Relaxed structures: TaRh2

One point defect at a time was put into TaRh2: Rh vacancy (14-fold site); Rh vacancy (11-fold site); Ta vacancy. The perfect cell has 36 atoms. Its lattice was held, and the atoms relaxed.

TaRh2 (P63/mmc), relaxed in r2SCAN:
{"group": "P6_3/mmc", "cell": {"a": 4.39, "c": 5.429}, "sites": [["Rh", "2a", 0, 0, 0], ["Rh", "2d", "1/3", "2/3", 0.75], ["Ta", "2c", "1/3", "2/3", 0.25]]}

TaRh2 (P63/mmc), relaxed in PBEsol:
{"group": "P6_3/mmc", "cell": {"a": 4.373, "c": 5.4}, "sites": [["Rh", "2a", 0, 0, 0], ["Rh", "2c", "1/3", "2/3", 0.25], ["Ta", "2d", "1/3", "2/3", 0.75]]}

A neutral Rh vacancy (14-fold site) in TaRh2 (P63/mmc), 36-atom cell, relaxed in r2SCAN:
{"group": "P-31m", "cell": {"a": 7.603, "c": 10.858}, "sites": [["Rh", "1b", 0, 0, 0.5], ["Rh", "2c", "1/3", "2/3", 0], ["Rh", "2d", "1/3", "2/3", 0.5], ["Rh", "2e", 0, 0, 0.2381], ["Rh", "4h", "1/3", "2/3", 0.2518], ["Rh", "6k", 0, 0.3284, 0.3664], ["Rh", "6k", 0, 0.3534, 0.8684], ["Ta", "6k", 0, 0.3133, 0.1101], ["Ta", "6k", 0, 0.3364, 0.6168]]}

A neutral Rh vacancy (14-fold site) in TaRh2 (P63/mmc), 36-atom cell, relaxed in PBEsol:
{"group": "P-31m", "cell": {"a": 7.574, "c": 10.799}, "sites": [["Rh", "1b", 0, 0, 0.5], ["Rh", "2c", "1/3", "2/3", 0], ["Rh", "2d", "1/3", "2/3", 0.5], ["Rh", "2e", 0, 0, 0.2392], ["Rh", "4h", "1/3", "2/3", 0.2518], ["Rh", "6k", 0, 0.3289, 0.3662], ["Rh", "6k", 0, 0.3547, 0.8681], ["Ta", "6k", 0, 0.3122, 0.1098], ["Ta", "6k", 0, 0.3362, 0.617]]}

A neutral Rh vacancy (11-fold site) in TaRh2 (P63/mmc), 36-atom cell, relaxed in r2SCAN:
{"group": "P-62m", "cell": {"a": 7.603, "c": 10.858}, "sites": [["Rh", "1b", 0, 0, 0.5], ["Rh", "2c", "1/3", "2/3", 0], ["Rh", "2d", "1/3", "2/3", 0.5], ["Rh", "6i", 0, 0.3327, 0.2475], ["Rh", "6i", 0, 0.6645, 0.3738], ["Rh", "6i", 0, 0.6703, 0.1233], ["Ta", "2e", 0, 0, 0.2422], ["Ta", "3f", 0, 0.2951, 0], ["Ta", "3g", 0, 0.3327, 0.5], ["Ta", "4h", "1/3", "2/3", 0.2512]]}

A neutral Rh vacancy (11-fold site) in TaRh2 (P63/mmc), 36-atom cell, relaxed in PBEsol:
{"group": "P-62m", "cell": {"a": 7.574, "c": 10.799}, "sites": [["Rh", "1b", 0, 0, 0.5], ["Rh", "2c", "1/3", "2/3", 0], ["Rh", "2d", "1/3", "2/3", 0.5], ["Rh", "6i", 0, 0.3317, 0.2479], ["Rh", "6i", 0, 0.6649, 0.374], ["Rh", "6i", 0, 0.6661, 0.1238], ["Ta", "2e", 0, 0, 0.2387], ["Ta", "3f", 0, 0.2925, 0], ["Ta", "3g", 0, 0.3325, 0.5], ["Ta", "4h", "1/3", "2/3", 0.251]]}

A neutral Ta vacancy in TaRh2 (P63/mmc), 36-atom cell, relaxed in r2SCAN:
{"group": "P-62m", "cell": {"a": 7.603, "c": 10.858}, "sites": [["Rh", "2e", 0, 0, 0.1239], ["Rh", "3f", 0, 0.3059, 0], ["Rh", "3g", 0, 0.3299, 0.5], ["Rh", "4h", "1/3", "2/3", 0.2554], ["Rh", "6i", 0, 0.6322, 0.1246], ["Rh", "6i", 0, 0.6666, 0.3761], ["Ta", "1b", 0, 0, 0.5], ["Ta", "2c", "1/3", "2/3", 0], ["Ta", "2d", "1/3", "2/3", 0.5], ["Ta", "6i", 0, 0.2966, 0.2496]]}

A neutral Ta vacancy in TaRh2 (P63/mmc), 36-atom cell, relaxed in PBEsol:
{"group": "P-62m", "cell": {"a": 7.574, "c": 10.799}, "sites": [["Rh", "2e", 0, 0, 0.1234], ["Rh", "3f", 0, 0.3054, 0], ["Rh", "3g", 0, 0.3293, 0.5], ["Rh", "4h", "1/3", "2/3", 0.2548], ["Rh", "6i", 0, 0.6331, 0.1247], ["Rh", "6i", 0, 0.6644, 0.3764], ["Ta", "1b", 0, 0, 0.5], ["Ta", "2c", "1/3", "2/3", 0], ["Ta", "2d", "1/3", "2/3", 0.5], ["Ta", "6i", 0, 0.2964, 0.2498]]}
